Monoclinic Ge8Sn4SeSTe10 from first principles

Ge8Sn4SeSTe10 was derived from Pb4Sn2SeTe5 (P3m1; itself made from PbTe by substitution) by replacing Pb by Ge, then replacing 50% of the Se by S in an ordered pattern.

How was it computed?
Structure relaxed by PBEsol in a DFT program. Also run on that structure: the hybrid HSE06.

Computing times, on virtual CPUs of a shared AMD EPYC server
Method | k-points | One run
PBEsol | 5×5×5 | 5.3 min on 6 CPUs
r2SCAN | 5×5×5 | 2.3 min on 4 CPUs
HSE06 | 4×4×4 | 3 min on 16 CPUs
HISS | 4×4×4 | 1.9 min on 16 CPUs
One run is the wall time to compute the 24-atom cell from scratch, at fixed geometry with those k-points, plus any analysis of its bands, orbitals and charges, which differs between methods. Semilocal runs correct the energies, forces and stresses of HSE06 and HISS for a coarse k-mesh, and a single run's time leaves them out.

Spin-orbit coupling is left out of the properties listed below, though the crystal holds Te. The formation energy's elemental references include the S8 molecule. The HSE06 k-mesh is coarse, which can put its gap about 0.05 eV off. A review of the runs doubts the band gap from PBEsol, as the k-mesh, or the interpolation on it, may be too coarse. A review of the runs doubts the band gap from PBEsol, HSE06 and HISS, as the cell may not be fully relaxed.

Where are the atoms?
The crystal is monoclinic, Cm (No. 8), with a = 42.704 Å, b = 4.199 Å, c = 7.287 Å, β = 99.5°. Its sites are S 2a (0.4159, 0, 0.088); Se 2a (0.9148, 0, 0.588); Sn 2a (0.9477, 0, 0.272), 2a (0.4488, 0, 0.792), 2a (0.6229, 0, 0.622), 2a (0.1228, 0, 0.120); Te 2a (0.0008, 0, 0.005), 2a (0.4997, 0, 0.503), 2a (0.8382, 0, 0.175), 2a (0.3388, 0, 0.675), 2a (0.7565, 0, 0.758), 2a (0.2564, 0, 0.258), 2a (0.1750, 0, 0.843), 2a (0.6751, 0, 0.343), 2a (0.5811, 0, 0.918), 2a (0.0812, 0, 0.418); Ge 2a (0.8743, 0, 0.871), 2a (0.3739, 0, 0.368), 2a (0.2921, 0, 0.953), 2a (0.7921, 0, 0.452), 2a (0.7105, 0, 0.039), 2a (0.2105, 0, 0.538), 2a (0.0353, 0, 0.697), 2a (0.5358, 0, 0.204).

What does the calculation predict?
Band gap (eV): PBEsol gives 0.30, HSE06 gives 0.49
Formation energy (eV/atom): PBEsol gives −0.181
Volume per atom (Å³): PBEsol gives 26.85

In PBEsol the gap is nearly direct in this ordered cell. The machine-learned potential MACE-MPA-0 disagrees on the volume per atom, giving 29.13 Å³.

What is known of its stability?
At 0 K, the machine-learned potential MACE-MPA-0 finds no imaginary vibration in a supercell of 48 atoms.